Relaxed structures: In4Te3S

In In4Te3S, every In atom was replaced by Ga or Pb. Each began in the structure of In4Te3S, and the atoms and the lattice relaxed within its symmetry.

Pb4Te3S (Cmmm), unstable to distortion according to a learned potential, relaxed in PBE (VASP):
{"group": "Cmmm", "cell": {"a": 7.812, "b": 11.773, "c": 10.883}, "sites": [["Pb", "4g", 0.2409, 0, 0], ["Pb", "4h", 0.2187, 0.5, 0.5], ["Pb", "8m", 0.25, 0.25, 0.279], ["S", "4j", 0, 0.2836, 0.5], ["Te", "4i", 0, 0.2163, 0], ["Te", "4k", 0, 0, 0.2935], ["Te", "4l", 0, 0.5, 0.2245]]}

Pb4Te3S (Cmmm), held on the lattice of In4Te3S, relaxed in PBE (VASP):
{"group": "Cmmm", "cell": {"a": 7.114, "b": 12.11, "c": 11.972}, "sites": [["Pb", "4g", 0.2399, 0.5, 0], ["Pb", "4h", 0.2235, 0.5, 0.5], ["Pb", "8m", 0.25, 0.25, 0.2952], ["S", "4j", 0, 0.2792, 0.5], ["Te", "4i", 0, 0.2037, 0], ["Te", "4k", 0, 0, 0.3001], ["Te", "4l", 0, 0.5, 0.2315]]}
